Relaxed structures: Ga6As5Sb

One point defect at a time was put into Ga6As5Sb: Ga vacancy (site 2 of 6); As vacancy (site 1 of 5); As vacancy (site 5 of 5). The perfect cell has 36 atoms. Its lattice was held, and the atoms relaxed.

Ga6As5Sb (P3m1), relaxed in PBEsol (GPAW):
{"group": "P3m1", "cell": {"a": 4.076, "c": 19.979}, "sites": [["As", "1a", 0, 0, 0.3783], ["As", "1a", 0, 0, 0.8681], ["As", "1b", "1/3", "2/3", 0.215], ["As", "1b", "1/3", "2/3", 0.7049], ["As", "1c", "2/3", "1/3", 0.5416], ["Ga", "1a", 0, 0, 0.5018], ["Ga", "1a", 0, 0, 0.9907], ["Ga", "1b", "1/3", "2/3", 0.3386], ["Ga", "1b", "1/3", "2/3", 0.8281], ["Ga", "1c", "2/3", "1/3", 0.1753], ["Ga", "1c", "2/3", "1/3", 0.6649], ["Sb", "1c", "2/3", "1/3", 0.0428]]}

A neutral Ga vacancy (site 2 of 6) in Ga6As5Sb (P3m1), 36-atom cell, spin-polarized, relaxed in PBEsol (GPAW):
{"group": "P31m", "cell": {"a": 7.06, "c": 19.979}, "sites": [["As", "1a", 0, 0, 0.2142], ["As", "1a", 0, 0, 0.722], ["As", "2b", "1/3", "2/3", 0.2144], ["As", "2b", "1/3", "2/3", 0.7062], ["As", "3c", 0, 0.3042, 0.8599], ["As", "3c", 0, 0.3337, 0.3798], ["As", "3c", 0, 0.6683, 0.5451], ["Ga", "1a", 0, 0, 0.3392], ["Ga", "2b", "1/3", "2/3", 0.3392], ["Ga", "2b", "1/3", "2/3", 0.8313], ["Ga", "3c", 0, 0.3337, 0.505], ["Ga", "3c", 0, 0.3339, 0.9813], ["Ga", "3c", 0, 0.6661, 0.1731], ["Ga", "3c", 0, 0.678, 0.6708], ["Sb", "3c", 0, 0.6684, 0.0398]]}

A neutral As vacancy (site 1 of 5) in Ga6As5Sb (P3m1), 36-atom cell, relaxed in PBEsol (GPAW):
{"group": "P31m", "cell": {"a": 7.06, "c": 19.979}, "sites": [["As", "1a", 0, 0, 0.3789], ["As", "2b", "1/3", "2/3", 0.3803], ["As", "2b", "1/3", "2/3", 0.8756], ["As", "3c", 0, 0.3333, 0.5465], ["As", "3c", 0, 0.663, 0.2133], ["As", "3c", 0, 0.6685, 0.7137], ["Ga", "1a", 0, 0, 0.5044], ["Ga", "1a", 0, 0, 0.8892], ["Ga", "2b", "1/3", "2/3", 0.5052], ["Ga", "2b", "1/3", "2/3", 0.9983], ["Ga", "3c", 0, 0.3274, 0.171], ["Ga", "3c", 0, 0.3329, 0.6717], ["Ga", "3c", 0, 0.6648, 0.3383], ["Ga", "3c", 0, 0.6695, 0.8391], ["Sb", "3c", 0, 0.2739, 0.0366]]}

A neutral As vacancy (site 5 of 5) in Ga6As5Sb (P3m1), 36-atom cell, relaxed in PBEsol (GPAW):
35
Lattice="0 -7.0602 0 -6.1143 3.5301 0 0 0 -19.9786" pbc="T T T"
Ga -2.056 -3.537 -19.867
Ga -4.082 0.015 -19.867
Ga -6.107 3.523 -19.867
As -2.036 -3.526 -17.391
As -4.082 -0.008 -17.391
As -0.013 0.004 -17.391
Ga -0.005 -4.707 -16.559
Ga -2.043 -1.177 -16.559
Ga -4.082 2.353 -16.567
As -0.006 -4.707 -14.073
As -2.044 -1.177 -14.073
As -4.082 2.354 -14.07
Ga -0.009 -2.355 -13.245
Ga -4.082 -2.349 -13.245
Ga -2.04 1.175 -13.245
As -0.023 -2.363 -10.756
As -4.082 -2.334 -10.756
As -2.027 1.167 -10.756
Ga -2.076 -3.548 -9.931
Ga -4.082 0.037 -9.931
Ga -6.088 3.512 -9.931
As -2.078 -3.549 -7.443
As -4.082 0.04 -7.443
As -6.086 3.511 -7.443
Ga -0.006 -4.706 -6.689
Ga -2.044 -1.176 -6.689
Ga -4.082 2.354 -6.418
As -0.005 -4.707 -4.242
As -2.043 -1.177 -4.242
Ga -4.082 -2.683 -3.75
Ga -5.834 1.341 -3.75
Ga -2.328 1.341 -3.749
Sb -4.082 -2.369 -1.014
Sb -6.106 1.185 -1.014
Sb -2.057 1.185 -1.014
